Relaxed structures: Al4SiC4

Hydrostatic pressure was applied to Al4SiC4. The atoms and the lattice relaxed at each pressure.

Al4SiC4 (P63mc), at 1.5 GPa, relaxed in HSE06 (VASP):
{"group": "P6_3mc", "cell": {"a": 3.261, "c": 21.611}, "sites": [["Al", "2a", 0, 0, 0.4974], ["Al", "2b", "1/3", "2/3", 0.0824], ["Al", "2b", "1/3", "2/3", 0.3008], ["Al", "2b", "1/3", "2/3", 0.8929], ["C", "2a", 0, 0, 0.0976], ["C", "2a", 0, 0, 0.3461], ["C", "2b", "1/3", "2/3", 0.2105], ["C", "2b", "1/3", "2/3", 0.9809], ["Si", "2a", 0, 0, 0.1834]]}

Al4SiC4 (P63mc), at 1.5 GPa, relaxed in PBEsol (VASP):
{"group": "P6_3mc", "cell": {"a": 3.269, "c": 21.649}, "sites": [["Al", "2a", 0, 0, 0.4973], ["Al", "2b", "1/3", "2/3", 0.0824], ["Al", "2b", "1/3", "2/3", 0.3008], ["Al", "2b", "1/3", "2/3", 0.8929], ["C", "2a", 0, 0, 0.0974], ["C", "2a", 0, 0, 0.3462], ["C", "2b", "1/3", "2/3", 0.2104], ["C", "2b", "1/3", "2/3", 0.9811], ["Si", "2a", 0, 0, 0.1834]]}

Al4SiC4 (P63mc), at 1.5 GPa, relaxed in r2SCAN (VASP):
{"group": "P6_3mc", "cell": {"a": 3.265, "c": 21.606}, "sites": [["Al", "2a", 0, 0, 0.4975], ["Al", "2b", "1/3", "2/3", 0.0822], ["Al", "2b", "1/3", "2/3", 0.301], ["Al", "2b", "1/3", "2/3", 0.8929], ["C", "2a", 0, 0, 0.0973], ["C", "2a", 0, 0, 0.3462], ["C", "2b", "1/3", "2/3", 0.2106], ["C", "2b", "1/3", "2/3", 0.981], ["Si", "2a", 0, 0, 0.1832]]}

Al4SiC4 (P63mc), at 1.5 GPa, relaxed in r2SCAN-L (VASP):
{"group": "P6_3mc", "cell": {"a": 3.26, "c": 21.616}, "sites": [["Al", "2a", 0, 0, 0.4973], ["Al", "2b", "1/3", "2/3", 0.0819], ["Al", "2b", "1/3", "2/3", 0.3011], ["Al", "2b", "1/3", "2/3", 0.8928], ["C", "2a", 0, 0, 0.0974], ["C", "2a", 0, 0, 0.3463], ["C", "2b", "1/3", "2/3", 0.2109], ["C", "2b", "1/3", "2/3", 0.9809], ["Si", "2a", 0, 0, 0.1834]]}

Al4SiC4 (P63mc), at 3 GPa, relaxed in HSE06 (VASP):
{"group": "P6_3mc", "cell": {"a": 3.252, "c": 21.55}, "sites": [["Al", "2a", 0, 0, 0.4974], ["Al", "2b", "1/3", "2/3", 0.0824], ["Al", "2b", "1/3", "2/3", 0.3008], ["Al", "2b", "1/3", "2/3", 0.8929], ["C", "2a", 0, 0, 0.0975], ["C", "2a", 0, 0, 0.3461], ["C", "2b", "1/3", "2/3", 0.2105], ["C", "2b", "1/3", "2/3", 0.9809], ["Si", "2a", 0, 0, 0.1834]]}

Al4SiC4 (P63mc), at 3 GPa, relaxed in PBEsol (VASP):
{"group": "P6_3mc", "cell": {"a": 3.26, "c": 21.585}, "sites": [["Al", "2a", 0, 0, 0.4974], ["Al", "2b", "1/3", "2/3", 0.0824], ["Al", "2b", "1/3", "2/3", 0.3008], ["Al", "2b", "1/3", "2/3", 0.8929], ["C", "2a", 0, 0, 0.0974], ["C", "2a", 0, 0, 0.3461], ["C", "2b", "1/3", "2/3", 0.2103], ["C", "2b", "1/3", "2/3", 0.9811], ["Si", "2a", 0, 0, 0.1835]]}

Al4SiC4 (P63mc), at 3 GPa, relaxed in r2SCAN (VASP):
{"group": "P6_3mc", "cell": {"a": 3.257, "c": 21.545}, "sites": [["Al", "2a", 0, 0, 0.4975], ["Al", "2b", "1/3", "2/3", 0.0822], ["Al", "2b", "1/3", "2/3", 0.301], ["Al", "2b", "1/3", "2/3", 0.8929], ["C", "2a", 0, 0, 0.0973], ["C", "2a", 0, 0, 0.3462], ["C", "2b", "1/3", "2/3", 0.2106], ["C", "2b", "1/3", "2/3", 0.981], ["Si", "2a", 0, 0, 0.1833]]}

Al4SiC4 (P63mc), at 3 GPa, relaxed in r2SCAN-L (VASP):
{"group": "P6_3mc", "cell": {"a": 3.252, "c": 21.551}, "sites": [["Al", "2a", 0, 0, 0.4974], ["Al", "2b", "1/3", "2/3", 0.0817], ["Al", "2b", "1/3", "2/3", 0.3012], ["Al", "2b", "1/3", "2/3", 0.8929], ["C", "2a", 0, 0, 0.0973], ["C", "2a", 0, 0, 0.3463], ["C", "2b", "1/3", "2/3", 0.2108], ["C", "2b", "1/3", "2/3", 0.9809], ["Si", "2a", 0, 0, 0.1833]]}

Al4SiC4 (P63mc), at 4.5 GPa, relaxed in HSE06 (VASP):
{"group": "P6_3mc", "cell": {"a": 3.245, "c": 21.491}, "sites": [["Al", "2a", 0, 0, 0.4974], ["Al", "2b", "1/3", "2/3", 0.0824], ["Al", "2b", "1/3", "2/3", 0.3008], ["Al", "2b", "1/3", "2/3", 0.8928], ["C", "2a", 0, 0, 0.0975], ["C", "2a", 0, 0, 0.3461], ["C", "2b", "1/3", "2/3", 0.2105], ["C", "2b", "1/3", "2/3", 0.9809], ["Si", "2a", 0, 0, 0.1835]]}

Al4SiC4 (P63mc), at 4.5 GPa, relaxed in PBEsol (VASP):
{"group": "P6_3mc", "cell": {"a": 3.252, "c": 21.523}, "sites": [["Al", "2a", 0, 0, 0.4974], ["Al", "2b", "1/3", "2/3", 0.0824], ["Al", "2b", "1/3", "2/3", 0.3008], ["Al", "2b", "1/3", "2/3", 0.8929], ["C", "2a", 0, 0, 0.0974], ["C", "2a", 0, 0, 0.3461], ["C", "2b", "1/3", "2/3", 0.2103], ["C", "2b", "1/3", "2/3", 0.9811], ["Si", "2a", 0, 0, 0.1835]]}

Al4SiC4 (P63mc), at 4.5 GPa, relaxed in r2SCAN (VASP):
{"group": "P6_3mc", "cell": {"a": 3.249, "c": 21.485}, "sites": [["Al", "2a", 0, 0, 0.4975], ["Al", "2b", "1/3", "2/3", 0.0822], ["Al", "2b", "1/3", "2/3", 0.301], ["Al", "2b", "1/3", "2/3", 0.8929], ["C", "2a", 0, 0, 0.0973], ["C", "2a", 0, 0, 0.3462], ["C", "2b", "1/3", "2/3", 0.2106], ["C", "2b", "1/3", "2/3", 0.981], ["Si", "2a", 0, 0, 0.1833]]}

Al4SiC4 (P63mc), at 4.5 GPa, relaxed in r2SCAN-L (VASP):
{"group": "P6_3mc", "cell": {"a": 3.244, "c": 21.49}, "sites": [["Al", "2a", 0, 0, 0.4974], ["Al", "2b", "1/3", "2/3", 0.0817], ["Al", "2b", "1/3", "2/3", 0.3012], ["Al", "2b", "1/3", "2/3", 0.8929], ["C", "2a", 0, 0, 0.0973], ["C", "2a", 0, 0, 0.3463], ["C", "2b", "1/3", "2/3", 0.2108], ["C", "2b", "1/3", "2/3", 0.9809], ["Si", "2a", 0, 0, 0.1834]]}
